Relaxed structures: TaNbSb2O10

In TaNbSb2O10, every Ta atom was replaced by P or Bi. Each began in the structure of TaNbSb2O10, and the atoms and the lattice relaxed within its symmetry.

BiNbSb2O10 (Pm), held on the lattice of TaNbSb2O10, relaxed in PBEsol (VASP):
{"group": "Pm", "cell": {"a": 6.751, "b": 3.824, "c": 7.752, "beta": 106.4}, "sites": [["Bi", "1a", 0.2127, 0, 0.9321], ["Nb", "1a", 0.7756, 0, 0.077], ["O", "1a", 0.1078, 0, 0.1574], ["O", "1a", 0.1097, 0, 0.6423], ["O", "1a", 0.4987, 0, 0.5688], ["O", "1a", 0.51, 0, 0.1031], ["O", "1a", 0.8743, 0, 0.843], ["O", "1a", 0.8788, 0, 0.3395], ["O", "1b", 0.2173, 0.5, 0.393], ["O", "1b", 0.2639, 0.5, 0.8686], ["O", "1b", 0.7652, 0.5, 0.0358], ["O", "1b", 0.7873, 0.5, 0.5384], ["Sb", "1a", 0.2104, 0, 0.4276], ["Sb", "1a", 0.788, 0, 0.5734]]}
